Relaxed structures: Hf3S2Se2Te2

Biaxial strain was applied to Hf3S2Se2Te2 in the (0001) plane. Positive strain is tensile. The atoms and the rest of the lattice relaxed, so that the only stress is the imposed one.

Hf3S2Se2Te2 (P3m1), relaxed in r2SCAN+D3(BJ):
{"group": "P3m1", "cell": {"a": 3.775, "c": 18.985}, "sites": [["Hf", "1c", "2/3", "1/3", 0.015], ["Hf", "1c", "2/3", "1/3", 0.3233], ["Hf", "1c", "2/3", "1/3", 0.6617], ["S", "1a", 0, 0, 0.0833], ["S", "1b", "1/3", "2/3", 0.5907], ["Se", "1a", 0, 0, 0.7444], ["Se", "1b", "1/3", "2/3", 0.2441], ["Te", "1a", 0, 0, 0.4215], ["Te", "1b", "1/3", "2/3", 0.9159]]}

Hf3S2Se2Te2 (P3m1), relaxed in rVV10:
{"group": "P3m1", "cell": {"a": 3.813, "c": 18.962}, "sites": [["Hf", "1c", "2/3", "1/3", 0.0154], ["Hf", "1c", "2/3", "1/3", 0.3232], ["Hf", "1c", "2/3", "1/3", 0.6613], ["S", "1a", 0, 0, 0.0845], ["S", "1b", "1/3", "2/3", 0.5894], ["Se", "1a", 0, 0, 0.7462], ["Se", "1b", "1/3", "2/3", 0.2424], ["Te", "1a", 0, 0, 0.4236], ["Te", "1b", "1/3", "2/3", 0.914]]}

Hf3S2Se2Te2 (P3m1), relaxed in HSE06+D3(BJ):
{"group": "P3m1", "cell": {"a": 3.726, "c": 18.231}, "sites": [["Hf", "1c", "2/3", "1/3", 0.0138], ["Hf", "1c", "2/3", "1/3", 0.324], ["Hf", "1c", "2/3", "1/3", 0.6621], ["S", "1a", 0, 0, 0.0861], ["S", "1b", "1/3", "2/3", 0.5873], ["Se", "1a", 0, 0, 0.749], ["Se", "1b", "1/3", "2/3", 0.2406], ["Te", "1a", 0, 0, 0.4264], ["Te", "1b", "1/3", "2/3", 0.9108]]}

Hf3S2Se2Te2 (P3m1), -0.75% biaxial strain in the (0001) plane, relaxed in r2SCAN+D3(BJ):
{"group": "P3m1", "cell": {"a": 3.746, "c": 19.054}, "sites": [["Hf", "1c", "2/3", "1/3", 0.0151], ["Hf", "1c", "2/3", "1/3", 0.3233], ["Hf", "1c", "2/3", "1/3", 0.6616], ["S", "1a", 0, 0, 0.0838], ["S", "1b", "1/3", "2/3", 0.5901], ["Se", "1a", 0, 0, 0.7447], ["Se", "1b", "1/3", "2/3", 0.2438], ["Te", "1a", 0, 0, 0.4218], ["Te", "1b", "1/3", "2/3", 0.9157]]}

Hf3S2Se2Te2 (P3m1), -0.75% biaxial strain in the (0001) plane, relaxed in rVV10:
{"group": "P3m1", "cell": {"a": 3.784, "c": 19.047}, "sites": [["Hf", "1c", "2/3", "1/3", 0.0154], ["Hf", "1c", "2/3", "1/3", 0.3231], ["Hf", "1c", "2/3", "1/3", 0.6614], ["S", "1a", 0, 0, 0.0849], ["S", "1b", "1/3", "2/3", 0.589], ["Se", "1a", 0, 0, 0.7465], ["Se", "1b", "1/3", "2/3", 0.2419], ["Te", "1a", 0, 0, 0.4239], ["Te", "1b", "1/3", "2/3", 0.9139]]}

Hf3S2Se2Te2 (P3m1), -0.75% biaxial strain in the (0001) plane, relaxed in HSE06+D3(BJ):
{"group": "P3m1", "cell": {"a": 3.698, "c": 18.291}, "sites": [["Hf", "1c", "2/3", "1/3", 0.0139], ["Hf", "1c", "2/3", "1/3", 0.3241], ["Hf", "1c", "2/3", "1/3", 0.662], ["S", "1a", 0, 0, 0.0867], ["S", "1b", "1/3", "2/3", 0.5866], ["Se", "1a", 0, 0, 0.7492], ["Se", "1b", "1/3", "2/3", 0.2403], ["Te", "1a", 0, 0, 0.4267], ["Te", "1b", "1/3", "2/3", 0.9105]]}

Hf3S2Se2Te2 (P3m1), -1.5% biaxial strain in the (0001) plane, relaxed in r2SCAN+D3(BJ):
{"group": "P3m1", "cell": {"a": 3.718, "c": 19.12}, "sites": [["Hf", "1c", "2/3", "1/3", 0.0151], ["Hf", "1c", "2/3", "1/3", 0.3233], ["Hf", "1c", "2/3", "1/3", 0.6616], ["S", "1a", 0, 0, 0.0844], ["S", "1b", "1/3", "2/3", 0.5897], ["Se", "1a", 0, 0, 0.745], ["Se", "1b", "1/3", "2/3", 0.2434], ["Te", "1a", 0, 0, 0.4221], ["Te", "1b", "1/3", "2/3", 0.9154]]}

Hf3S2Se2Te2 (P3m1), -1.5% biaxial strain in the (0001) plane, relaxed in rVV10:
{"group": "P3m1", "cell": {"a": 3.756, "c": 19.133}, "sites": [["Hf", "1c", "2/3", "1/3", 0.0154], ["Hf", "1c", "2/3", "1/3", 0.323], ["Hf", "1c", "2/3", "1/3", 0.6615], ["S", "1a", 0, 0, 0.0854], ["S", "1b", "1/3", "2/3", 0.5886], ["Se", "1a", 0, 0, 0.7468], ["Se", "1b", "1/3", "2/3", 0.2414], ["Te", "1a", 0, 0, 0.4242], ["Te", "1b", "1/3", "2/3", 0.9137]]}

Hf3S2Se2Te2 (P3m1), -1.5% biaxial strain in the (0001) plane, relaxed in HSE06+D3(BJ):
{"group": "P3m1", "cell": {"a": 3.67, "c": 18.351}, "sites": [["Hf", "1c", "2/3", "1/3", 0.0138], ["Hf", "1c", "2/3", "1/3", 0.3241], ["Hf", "1c", "2/3", "1/3", 0.6621], ["S", "1a", 0, 0, 0.0871], ["S", "1b", "1/3", "2/3", 0.5862], ["Se", "1a", 0, 0, 0.7496], ["Se", "1b", "1/3", "2/3", 0.2399], ["Te", "1a", 0, 0, 0.4271], ["Te", "1b", "1/3", "2/3", 0.9101]]}

Hf3S2Se2Te2 (P3m1), -2.25% biaxial strain in the (0001) plane, relaxed in r2SCAN+D3(BJ):
{"group": "P3m1", "cell": {"a": 3.69, "c": 19.189}, "sites": [["Hf", "1c", "2/3", "1/3", 0.015], ["Hf", "1c", "2/3", "1/3", 0.3231], ["Hf", "1c", "2/3", "1/3", 0.6617], ["S", "1a", 0, 0, 0.0849], ["S", "1b", "1/3", "2/3", 0.5893], ["Se", "1a", 0, 0, 0.7454], ["Se", "1b", "1/3", "2/3", 0.2428], ["Te", "1a", 0, 0, 0.4225], ["Te", "1b", "1/3", "2/3", 0.9152]]}

Hf3S2Se2Te2 (P3m1), -2.25% biaxial strain in the (0001) plane, relaxed in rVV10:
{"group": "P3m1", "cell": {"a": 3.727, "c": 19.219}, "sites": [["Hf", "1c", "2/3", "1/3", 0.0154], ["Hf", "1c", "2/3", "1/3", 0.3229], ["Hf", "1c", "2/3", "1/3", 0.6615], ["S", "1a", 0, 0, 0.086], ["S", "1b", "1/3", "2/3", 0.5882], ["Se", "1a", 0, 0, 0.747], ["Se", "1b", "1/3", "2/3", 0.2411], ["Te", "1a", 0, 0, 0.4246], ["Te", "1b", "1/3", "2/3", 0.9134]]}

Hf3S2Se2Te2 (P3m1), -2.25% biaxial strain in the (0001) plane, relaxed in HSE06+D3(BJ):
{"group": "P3m1", "cell": {"a": 3.642, "c": 18.411}, "sites": [["Hf", "1c", "2/3", "1/3", 0.0137], ["Hf", "1c", "2/3", "1/3", 0.3239], ["Hf", "1c", "2/3", "1/3", 0.6623], ["S", "1a", 0, 0, 0.0876], ["S", "1b", "1/3", "2/3", 0.5858], ["Se", "1a", 0, 0, 0.7501], ["Se", "1b", "1/3", "2/3", 0.2393], ["Te", "1a", 0, 0, 0.4276], ["Te", "1b", "1/3", "2/3", 0.9098]]}

Hf3S2Se2Te2 (P3m1), -2.25% biaxial strain in the (0001) plane, other dimensions held, relaxed in r2SCAN+D3(BJ):
{"group": "P3m1", "cell": {"a": 3.69, "c": 18.986}, "sites": [["Hf", "1c", "2/3", "1/3", 0.015], ["Hf", "1c", "2/3", "1/3", 0.3232], ["Hf", "1c", "2/3", "1/3", 0.6617], ["S", "1a", 0, 0, 0.0855], ["S", "1b", "1/3", "2/3", 0.5886], ["Se", "1a", 0, 0, 0.7462], ["Se", "1b", "1/3", "2/3", 0.2421], ["Te", "1a", 0, 0, 0.4234], ["Te", "1b", "1/3", "2/3", 0.9143]]}

Hf3S2Se2Te2 (P3m1), -2.25% biaxial strain in the (0001) plane, other dimensions held, relaxed in rVV10:
{"group": "P3m1", "cell": {"a": 3.727, "c": 18.962}, "sites": [["Hf", "1c", "2/3", "1/3", 0.0154], ["Hf", "1c", "2/3", "1/3", 0.3229], ["Hf", "1c", "2/3", "1/3", 0.6615], ["S", "1a", 0, 0, 0.0868], ["S", "1b", "1/3", "2/3", 0.5873], ["Se", "1a", 0, 0, 0.7479], ["Se", "1b", "1/3", "2/3", 0.2401], ["Te", "1a", 0, 0, 0.4257], ["Te", "1b", "1/3", "2/3", 0.9123]]}

Hf3S2Se2Te2 (P3m1), -2.25% biaxial strain in the (0001) plane, other dimensions held, relaxed in HSE06+D3(BJ):
{"group": "P3m1", "cell": {"a": 3.642, "c": 18.237}, "sites": [["Hf", "1c", "2/3", "1/3", 0.0138], ["Hf", "1c", "2/3", "1/3", 0.3239], ["Hf", "1c", "2/3", "1/3", 0.6622], ["S", "1a", 0, 0, 0.0883], ["S", "1b", "1/3", "2/3", 0.5852], ["Se", "1a", 0, 0, 0.7507], ["Se", "1b", "1/3", "2/3", 0.2386], ["Te", "1a", 0, 0, 0.4282], ["Te", "1b", "1/3", "2/3", 0.9091]]}
